Relaxed structures: W3S4Se2

Sheets with different numbers of (001) layers were taken from layered W3S4Se2, stacked as in the bulk. Indices refer to the conventional cell of the ordered crystal (Cm). On the hexagonal axes of the simpler crystal in which S and Se aren't told apart, (001) is of the type {0001}. Each sheet stands free in vacuum, and its atoms and in-plane lattice relaxed.

W3S4Se2 (Cm), relaxed in PBE+D3(BJ) (GPAW):
{"group": "Cm", "cell": {"a": 16.601, "b": 3.197, "c": 6.42, "beta": 106.62}, "sites": [["S", "2a", 0.0825, 0, 0.7453], ["S", "2a", 0.2495, 0.5, 0.7453], ["S", "2a", 0.4162, 0, 0.7398], ["S", "2a", 0.472, 0, 0.2489], ["Se", "2a", 0.1403, 0, 0.2768], ["Se", "2a", 0.3096, 0.5, 0.2757], ["W", "2a", 0.1662, 0.5, 0.9969], ["W", "2a", 0.334, 0, 0.9945], ["W", "2a", 0.4983, 0.5, 0.995]]}

A sheet of W3S4Se2 (Cm), 1 layer, relaxed in PBE+D3(BJ) (GPAW):
9
Lattice="8.4562 -0.0003 0 -0.605 3.1415 0 0 0 16.3035" pbc="T T F"
S 3.63 0.699 6.53
S 0.602 1.745 6.488
S 6.033 2.791 6.538
W 0.018 0.003 8.062
W 5.436 1.047 8.094
W 2.398 2.091 8.067
S 0.602 1.745 9.622
Se 3.596 0.693 9.806
Se 6.069 2.798 9.812

A sheet of W3S4Se2 (Cm), 2 layers, relaxed in PBE+D3(BJ) (GPAW):
18
Lattice="8.4541 -0.0002 0 -0.6048 3.1404 0 0 0 22.4554" pbc="T T F"
S 3.627 0.699 6.513
S 0.602 1.744 6.476
S 6.037 2.791 6.52
W 0.019 0.004 8.051
W 5.435 1.047 8.072
W 2.397 2.09 8.052
S 0.603 1.744 9.612
Se 3.6 0.693 9.784
Se 6.064 2.796 9.79
S 5.43 1.046 12.701
S 2.399 2.091 12.663
S 7.844 3.139 12.703
W 1.821 0.351 14.235
W 4.198 2.437 14.234
W 7.24 1.394 14.256
S 2.406 2.092 15.795
Se 0.018 0.003 15.978
Se 5.401 1.04 15.97
